Relaxed structures: Hf2Zr2C3N

Biaxial strain was applied to Hf2Zr2C3N in the (0001) plane. Positive strain is tensile. Indices refer to the conventional cell of the ordered crystal (R-3m). The atoms and the rest of the lattice relaxed, so that the only stress is the imposed one.

Hf2Zr2C3N (R-3m), -1% biaxial strain in the (0001) plane, relaxed in r2SCAN (VASP):
{"group": "R-3m", "cell": {"a": 3.254, "c": 32.365}, "sites": [["C", "3b", 0, 0, 0.5], ["C", "6c", 0, 0, 0.2532], ["Hf", "6c", 0, 0, 0.3757], ["N", "3a", 0, 0, 0], ["Zr", "6c", 0, 0, 0.1251]]}

Hf2Zr2C3N (R-3m), -1% biaxial strain in the (0001) plane, relaxed in PBEsol (VASP):
{"group": "R-3m", "cell": {"a": 3.232, "c": 32.131}, "sites": [["C", "3b", 0, 0, 0.5], ["C", "6c", 0, 0, 0.2528], ["Hf", "6c", 0, 0, 0.3755], ["N", "3a", 0, 0, 0], ["Zr", "6c", 0, 0, 0.125]]}

Hf2Zr2C3N (R-3m), -0.5% biaxial strain in the (0001) plane, relaxed in r2SCAN (VASP):
{"group": "R-3m", "cell": {"a": 3.27, "c": 32.285}, "sites": [["C", "3b", 0, 0, 0.5], ["C", "6c", 0, 0, 0.2533], ["Hf", "6c", 0, 0, 0.3757], ["N", "3a", 0, 0, 0], ["Zr", "6c", 0, 0, 0.1251]]}

Hf2Zr2C3N (R-3m), -0.5% biaxial strain in the (0001) plane, relaxed in PBEsol (VASP):
{"group": "R-3m", "cell": {"a": 3.248, "c": 32.043}, "sites": [["C", "3b", 0, 0, 0.5], ["C", "6c", 0, 0, 0.2528], ["Hf", "6c", 0, 0, 0.3755], ["N", "3a", 0, 0, 0], ["Zr", "6c", 0, 0, 0.125]]}

Hf2Zr2C3N (R-3m), +0.5% biaxial strain in the (0001) plane, relaxed in r2SCAN (VASP):
{"group": "R-3m", "cell": {"a": 3.303, "c": 32.127}, "sites": [["C", "3b", 0, 0, 0.5], ["C", "6c", 0, 0, 0.2533], ["Hf", "6c", 0, 0, 0.3758], ["N", "3a", 0, 0, 0], ["Zr", "6c", 0, 0, 0.1251]]}

Hf2Zr2C3N (R-3m), +0.5% biaxial strain in the (0001) plane, relaxed in PBEsol (VASP):
{"group": "R-3m", "cell": {"a": 3.281, "c": 31.869}, "sites": [["C", "3b", 0, 0, 0.5], ["C", "6c", 0, 0, 0.2529], ["Hf", "6c", 0, 0, 0.3755], ["N", "3a", 0, 0, 0], ["Zr", "6c", 0, 0, 0.125]]}

Hf2Zr2C3N (R-3m), +1% biaxial strain in the (0001) plane, relaxed in r2SCAN (VASP):
{"group": "R-3m", "cell": {"a": 3.32, "c": 32.05}, "sites": [["C", "3b", 0, 0, 0.5], ["C", "6c", 0, 0, 0.2534], ["Hf", "6c", 0, 0, 0.3758], ["N", "3a", 0, 0, 0], ["Zr", "6c", 0, 0, 0.1251]]}

Hf2Zr2C3N (R-3m), +1% biaxial strain in the (0001) plane, relaxed in PBEsol (VASP):
{"group": "R-3m", "cell": {"a": 3.297, "c": 31.784}, "sites": [["C", "3b", 0, 0, 0.5], ["C", "6c", 0, 0, 0.2529], ["Hf", "6c", 0, 0, 0.3756], ["N", "3a", 0, 0, 0], ["Zr", "6c", 0, 0, 0.125]]}

Hf2Zr2C3N (R-3m), +1% biaxial strain in the (0001) plane, other dimensions held, relaxed in r2SCAN (VASP):
{"group": "R-3m", "cell": {"a": 3.32, "c": 32.204}, "sites": [["C", "3b", 0, 0, 0.5], ["C", "6c", 0, 0, 0.2534], ["Hf", "6c", 0, 0, 0.3758], ["N", "3a", 0, 0, 0], ["Zr", "6c", 0, 0, 0.1251]]}

Hf2Zr2C3N (R-3m), +1% biaxial strain in the (0001) plane, other dimensions held, relaxed in PBEsol (VASP):
{"group": "R-3m", "cell": {"a": 3.297, "c": 31.956}, "sites": [["C", "3b", 0, 0, 0.5], ["C", "6c", 0, 0, 0.253], ["Hf", "6c", 0, 0, 0.3756], ["N", "3a", 0, 0, 0], ["Zr", "6c", 0, 0, 0.125]]}
